Computed properties of Mo6AgSn (Pm-3)

Mo6AgSn was derived from Mo6HgSn (Pm-3; itself made from Mo3Ga by substitution) by replacing Hg by Ag.

Method
Structure relaxed by PBE in the program GPAW. Relaxed separately: the machine-learned potential PET-MAD-S 1.6.

Computing times, on virtual CPUs of a shared server
Method | k-points | One run
PBE (GPAW) | 8×8×8 | 2.3 min on 4 CPUs
r2SCAN (VASP) | 8×8×8 | not given
PET-MAD-S 1.6 | n/a | under 1 s on 1 CPU
One run is the wall time to compute the 8-atom cell from scratch, at fixed geometry with those k-points, plus any analysis of its bands, orbitals and charges, which differs between methods.

The density of states is a broadened average over interpolated bands, and can be 20% or more from the value at the Fermi level itself.

Structure
{"space_group": "Pm-3 (No. 200)", "abc_angstrom": [5.078, 5.078, 5.078], "angles": [90, 90, 90], "sites": [["Mo", "6g", 0, 0.2497, 0.5], ["Sn", "1b", 0.5, 0.5, 0.5], ["Ag", "1a", 0, 0, 0]]}

Stability
At 0 K, PET-MAD-S 1.6 finds no imaginary vibration in a supercell of 64 atoms. In PBE it is unstable against its elements.

Properties
Method | Formation energy (eV/atom) | Volume per atom (Å³) | Bulk modulus (GPa) | Density of states at E_F (states/eV per atom)
PBE | 0.210 | 16.37 | n/a | 0.57
PET-MAD-S 1.6 | 0.244 | 16.05 | 205 | n/a

It has no band gap in PBE, and the states at the Fermi level are mainly Mo d.